Relaxed structures: Pt4SSe3Te4

A uniaxial stress strained Pt4SSe3Te4 along [0001]. Positive strain is tensile. Indices refer to the conventional cell of the ordered crystal (P3m1). The atoms and the rest of the lattice relaxed, so that the only stress is the imposed one.

Pt4SSe3Te4 (P3m1), -1% uniaxial strain along [0001], relaxed in PBE+D3(BJ) (VASP):
{"group": "P3m1", "cell": {"a": 3.907, "c": 19.271}, "sites": [["Pt", "1b", "1/3", "2/3", 0.2493], ["Pt", "1b", "1/3", "2/3", 0.5046], ["Pt", "1b", "1/3", "2/3", 0.7571], ["Pt", "1b", "1/3", "2/3", 0.9958], ["S", "1a", 0, 0, 0.8133], ["Se", "1a", 0, 0, 0.0606], ["Se", "1a", 0, 0, 0.3142], ["Se", "1c", "2/3", "1/3", 0.6951], ["Te", "1a", 0, 0, 0.5788], ["Te", "1c", "2/3", "1/3", 0.1771], ["Te", "1c", "2/3", "1/3", 0.4308], ["Te", "1c", "2/3", "1/3", 0.9233]]}

Pt4SSe3Te4 (P3m1), +1% uniaxial strain along [0001], relaxed in PBE+D3(BJ) (VASP):
{"group": "P3m1", "cell": {"a": 3.891, "c": 19.66}, "sites": [["Pt", "1b", "1/3", "2/3", 0.2493], ["Pt", "1b", "1/3", "2/3", 0.5044], ["Pt", "1b", "1/3", "2/3", 0.7572], ["Pt", "1b", "1/3", "2/3", 0.9958], ["S", "1a", 0, 0, 0.813], ["Se", "1a", 0, 0, 0.0602], ["Se", "1a", 0, 0, 0.3138], ["Se", "1c", "2/3", "1/3", 0.6955], ["Te", "1a", 0, 0, 0.578], ["Te", "1c", "2/3", "1/3", 0.1777], ["Te", "1c", "2/3", "1/3", 0.4311], ["Te", "1c", "2/3", "1/3", 0.924]]}

Pt4SSe3Te4 (P3m1), +2% uniaxial strain along [0001], relaxed in PBE+D3(BJ) (VASP):
{"group": "P3m1", "cell": {"a": 3.883, "c": 19.855}, "sites": [["Pt", "1b", "1/3", "2/3", 0.2493], ["Pt", "1b", "1/3", "2/3", 0.5044], ["Pt", "1b", "1/3", "2/3", 0.7571], ["Pt", "1b", "1/3", "2/3", 0.9958], ["S", "1a", 0, 0, 0.8128], ["Se", "1a", 0, 0, 0.06], ["Se", "1a", 0, 0, 0.3135], ["Se", "1c", "2/3", "1/3", 0.6957], ["Te", "1a", 0, 0, 0.5777], ["Te", "1c", "2/3", "1/3", 0.178], ["Te", "1c", "2/3", "1/3", 0.4314], ["Te", "1c", "2/3", "1/3", 0.9244]]}

Pt4SSe3Te4 (P3m1), +2% uniaxial strain along [0001], other dimensions held, relaxed in PBE+D3(BJ) (VASP):
{"group": "P3m1", "cell": {"a": 3.898, "c": 19.855}, "sites": [["Pt", "1b", "1/3", "2/3", 0.2492], ["Pt", "1b", "1/3", "2/3", 0.5044], ["Pt", "1b", "1/3", "2/3", 0.7571], ["Pt", "1b", "1/3", "2/3", 0.9958], ["S", "1a", 0, 0, 0.8125], ["Se", "1a", 0, 0, 0.0596], ["Se", "1a", 0, 0, 0.3131], ["Se", "1c", "2/3", "1/3", 0.6961], ["Te", "1a", 0, 0, 0.5774], ["Te", "1c", "2/3", "1/3", 0.1783], ["Te", "1c", "2/3", "1/3", 0.4318], ["Te", "1c", "2/3", "1/3", 0.9246]]}
